Computed properties of NaHgB2C2 (P-3m1)

This crystal was derived from LiAgB2C2 (P-3m1; itself made from LiBC by substitution) by replacing Ag by Hg, then replacing Li by Na.

How was it computed?
The geometry is from rVV10 (our DFT code, 420 eV cutoff) under symmetry constraints.

Computing times, on virtual CPUs of a shared Intel Xeon (Granite Rapids) server
Method | k-points | One run
rVV10 (our DFT code) | 17×17×4 | 60 s on 1 CPU
r2SCAN+rVV10 (VASP) | 17×17×4 | not given
One run is the wall time to compute the 6-atom cell from scratch, at fixed geometry with those k-points, plus any analysis of its bands, orbitals and charges, which differs between methods.

A machine-learned potential finds that this structure, once disturbed, distorts and gains at least 43 meV per atom. The density of states is a broadened average over interpolated bands, and can be 20% or more from the value at the Fermi level itself. The formation energy's elemental references include diamond-cubic C. The geometry comes from the rVV10 functional, which tends to make lattice constants too large, by up to about 3%.

Where are the atoms?
The crystal is trigonal (P-3m1). Its primitive cell in POSCAR format:
NaHgB2C2
1.0
2.8015 0 0
-1.4008 2.4262 0
0 0 10.3927
Na B C Hg
1 2 2 1
Direct
0 0 0
0.3333 0.6667 0.2066
0.6667 0.3333 0.7934
0.3333 0.6667 0.7975
0.6667 0.3333 0.2025
0 0 0.5

What does the calculation predict?
Property | rVV10
Formation energy (eV/atom) | 0.149
Volume per atom (Å³) | 11.77
Density of states at E_F (states/eV per atom) | 0.27
Highest phonon at Γ (cm⁻¹) | 776

It has no band gap in rVV10, and the states at the Fermi level are mainly C p and B p.

What is known of its stability?
At 0 K, rVV10 finds it unstable against strain. In rVV10 it is unstable against its elements.